Relaxed structures: Tl3PBr6

Hydrostatic pressure was applied to Tl3PBr6. The atoms and the lattice relaxed at each pressure.

Tl3PBr6 (Fm-3m), at 0.5 GPa, relaxed in PBE (VASP):
{"group": "Fm-3m", "cell": {"a": 11.201}, "sites": [["Br", "24e", 0, 0, 0.229], ["P", "4a", 0, 0, 0], ["Tl", "4b", 0, 0, 0.5], ["Tl", "8c", 0.25, 0.25, 0.25]]}

Tl3PBr6 (Fm-3m), at 1 GPa, relaxed in PBE (VASP):
{"group": "Fm-3m", "cell": {"a": 11.114}, "sites": [["Br", "24e", 0, 0, 0.2298], ["P", "4a", 0, 0, 0], ["Tl", "4b", 0, 0, 0.5], ["Tl", "8c", 0.25, 0.25, 0.25]]}

Tl3PBr6 (Fm-3m), at 1.5 GPa, relaxed in PBE (VASP):
{"group": "Fm-3m", "cell": {"a": 11.037}, "sites": [["Br", "24e", 0, 0, 0.2305], ["P", "4a", 0, 0, 0], ["Tl", "4b", 0, 0, 0.5], ["Tl", "8c", 0.25, 0.25, 0.25]]}
